Crystal record: Na2InNbO4 (I-42m)

This crystal was built from Na2TlNbO4 (I-42m) by replacing Tl by In.

We optimised the atoms and lattice with plane-wave r2SCAN in our DFT code, keeping the symmetry. For comparison we relaxed it with the hybrid HSE06 (VASP) and PBEsol (our DFT code).

Computing times, on virtual CPUs of a shared AMD EPYC server
Method | k-points | One run
r2SCAN (our DFT code) | 6×6×6 | 46 s on 1 CPU
PBEsol (our DFT code) | 6×6×6 | 25 s on 1 CPU
r2SCAN+D3(BJ) (our DFT code) | 6×6×6 | 30 s on 1 CPU
DD-RSH-CAM (VASP) | 3×3×3 | not given
HSE06 (VASP) | 3×3×3 | not given
RPA@r2SCAN (VASP) | n/a | not given
One run is the wall time to compute the 8-atom cell from scratch, at fixed geometry with those k-points, plus any analysis of its bands, orbitals and charges, which differs between methods. One run of DD-RSH-CAM (VASP) leaves out the run for its permittivity. Semilocal runs correct the energies, forces and stresses of HSE06 (VASP) for a coarse k-mesh, and a single run's time leaves them out. The RPA's time for a cell covers about twenty starts of its program, on the primitive cell and several k-meshes, which count as one run.

A machine-learned potential finds that this structure, once disturbed, distorts and gains at least 29 meV per atom. The HSE06 k-mesh is coarse, which can put its gap about 0.05 eV off.

The crystal is tetragonal (I-42m). Its primitive cell in JSON:
{"lattice_angstrom": [[2.9183, -2.9183, 3.8512], [-2.9183, 2.9183, 3.8512], [-2.9183, -2.9183, -3.8512]], "species": ["O", "O", "O", "O", "Na", "Na", "Nb", "In"], "fractional": [[0.5491, 0.5491, 0.3711], [0.4509, 0.822, 0.0], [0.178, 0.178, 0.6289], [0.822, 0.4509, 0.0], [0.75, 0.25, 0.5], [0.25, 0.75, 0.5], [0.5, 0.5, 0.0], [0.0, 0.0, 0.0]]}

Property | Method and value
Band gap (eV) | r2SCAN gives 3.05, HSE06 gives 3.54, PBEsol gives 2.70
Formation energy (eV/atom) | r2SCAN gives −2.092, HSE06 gives −2.011, PBEsol gives −1.938
Volume per atom (Å³) | r2SCAN gives 16.40, HSE06 gives 17.08, PBEsol gives 16.18
Harmonic-mean electron mass (m_e) | r2SCAN gives 0.607, HSE06 gives 0.609, PBEsol gives 0.601
Harmonic-mean hole mass (m_e) | r2SCAN gives 1.85, HSE06 gives 1.89, PBEsol gives 1.77

In r2SCAN the gap is indirect; the valence edge is mainly O p and In s. The hybrid DD-RSH-CAM in the program VASP disagrees on the band gap, giving 4.54 eV.

At 0 K, r2SCAN finds it unstable, with imaginary vibration at the zone centre (down to 129i cm⁻¹). The RPA's numerical error is about 5 meV per atom in a crystal with a clear gap and 15 in one without, or at times three times that, so it doesn't resolve smaller differences. In RPA@r2SCAN (VASP), at the r2SCAN geometry, this crystal's formation energy from the elements is −2.060 eV/atom.